Relaxed structures: Ca3ZnO

In Ca3ZnO, one O atom in 7 was replaced by N, F or Cl. All runs used one cell of 35 atoms, in which the atoms and the lattice relaxed.

N substituting for O in Ca3ZnO (R-3m), 1 in 7, relaxed in r2SCAN:
{"group": "R-3", "cell": {"a": 18.008, "c": 8.336}, "sites": [["Ca", "9e", 0, 0.5, 0], ["Ca", "18f", 0.0236, 0.1175, 0.3357], ["Ca", "18f", 0.0243, 0.6192, 0.3338], ["Ca", "18f", 0.0713, 0.8571, 0.0003], ["N", "3b", 0, 0, 0.5], ["O", "18f", 0.0481, 0.2394, 0.1648], ["Zn", "3a", 0, 0, 0], ["Zn", "18f", 0.048, 0.2402, 0.668]]}

N substituting for O in Ca3ZnO (R-3m), 1 in 7, relaxed in PBEsol:
{"group": "R-3", "cell": {"a": 17.861, "c": 8.268}, "sites": [["Ca", "9e", 0, 0.5, 0], ["Ca", "18f", 0.0237, 0.1175, 0.3356], ["Ca", "18f", 0.0243, 0.6192, 0.3338], ["Ca", "18f", 0.0712, 0.8571, 0.0003], ["N", "3b", 0, 0, 0.5], ["O", "18f", 0.0482, 0.2394, 0.1647], ["Zn", "3a", 0, 0, 0], ["Zn", "18f", 0.048, 0.2403, 0.668]]}

N substituting for O in Ca3ZnO (R-3m), 1 in 7, relaxed in HSE06:
{"group": "R-3", "cell": {"a": 18.139, "c": 8.396}, "sites": [["Ca", "9e", 0, 0.5, 0], ["Ca", "18f", 0.0236, 0.1172, 0.336], ["Ca", "18f", 0.0243, 0.6192, 0.3337], ["Ca", "18f", 0.0713, 0.8571, 0.0003], ["N", "3b", 0, 0, 0.5], ["O", "18f", 0.0481, 0.2395, 0.1646], ["Zn", "3a", 0, 0, 0], ["Zn", "18f", 0.0479, 0.2399, 0.6678]]}

F substituting for O in Ca3ZnO (R-3m), 1 in 7, relaxed in r2SCAN:
{"group": "R-3", "cell": {"a": 18.035, "c": 8.351}, "sites": [["Ca", "9e", 0, 0.5, 0], ["Ca", "18f", 0.0225, 0.6194, 0.3334], ["Ca", "18f", 0.024, 0.1235, 0.3264], ["Ca", "18f", 0.0728, 0.8568, 0.9992], ["F", "3b", 0, 0, 0.5], ["O", "18f", 0.0471, 0.2383, 0.1664], ["Zn", "3a", 0, 0, 0], ["Zn", "18f", 0.0471, 0.2359, 0.6654]]}

F substituting for O in Ca3ZnO (R-3m), 1 in 7, relaxed in PBEsol:
{"group": "R-3", "cell": {"a": 17.891, "c": 8.283}, "sites": [["Ca", "9e", 0, 0.5, 0], ["Ca", "18f", 0.0225, 0.6194, 0.3334], ["Ca", "18f", 0.0239, 0.1234, 0.3265], ["Ca", "18f", 0.0729, 0.8569, 0.9992], ["F", "3b", 0, 0, 0.5], ["O", "18f", 0.0471, 0.2383, 0.1664], ["Zn", "3a", 0, 0, 0], ["Zn", "18f", 0.0471, 0.2359, 0.6654]]}

F substituting for O in Ca3ZnO (R-3m), 1 in 7, relaxed in HSE06:
{"group": "R-3", "cell": {"a": 18.186, "c": 8.421}, "sites": [["Ca", "9e", 0, 0.5, 0], ["Ca", "18f", 0.0224, 0.6193, 0.333], ["Ca", "18f", 0.0242, 0.124, 0.3258], ["Ca", "18f", 0.0729, 0.8567, 0.9991], ["F", "3b", 0, 0, 0.5], ["O", "18f", 0.0471, 0.2383, 0.1665], ["Zn", "3a", 0, 0, 0], ["Zn", "18f", 0.0471, 0.2361, 0.6656]]}

Cl substituting for O in Ca3ZnO (R-3m), 1 in 7, relaxed in r2SCAN:
{"group": "R-3", "cell": {"a": 18.252, "c": 8.452}, "sites": [["Ca", "9e", 0, 0.5, 0], ["Ca", "18f", 0.0211, 0.6203, 0.3339], ["Ca", "18f", 0.0237, 0.1292, 0.3164], ["Ca", "18f", 0.0749, 0.8558, 0.9989], ["Cl", "3b", 0, 0, 0.5], ["O", "18f", 0.0475, 0.2409, 0.1627], ["Zn", "3a", 0, 0, 0], ["Zn", "18f", 0.0469, 0.2364, 0.6657]]}

Cl substituting for O in Ca3ZnO (R-3m), 1 in 7, relaxed in PBEsol:
{"group": "R-3", "cell": {"a": 18.096, "c": 8.38}, "sites": [["Ca", "9e", 0, 0.5, 0], ["Ca", "18f", 0.0211, 0.6204, 0.3337], ["Ca", "18f", 0.0237, 0.1289, 0.3166], ["Ca", "18f", 0.075, 0.8558, 0.9985], ["Cl", "3b", 0, 0, 0.5], ["O", "18f", 0.0475, 0.241, 0.1626], ["Zn", "3a", 0, 0, 0], ["Zn", "18f", 0.0468, 0.236, 0.6655]]}

Cl substituting for O in Ca3ZnO (R-3m), 1 in 7, relaxed in HSE06:
{"group": "R-3", "cell": {"a": 18.398, "c": 8.52}, "sites": [["Ca", "9e", 0, 0.5, 0], ["Ca", "18f", 0.0209, 0.6199, 0.3325], ["Ca", "18f", 0.0241, 0.1296, 0.3161], ["Ca", "18f", 0.0748, 0.8558, 0.9987], ["Cl", "3b", 0, 0, 0.5], ["O", "18f", 0.0475, 0.2407, 0.1632], ["Zn", "3a", 0, 0, 0], ["Zn", "18f", 0.0469, 0.2364, 0.6659]]}
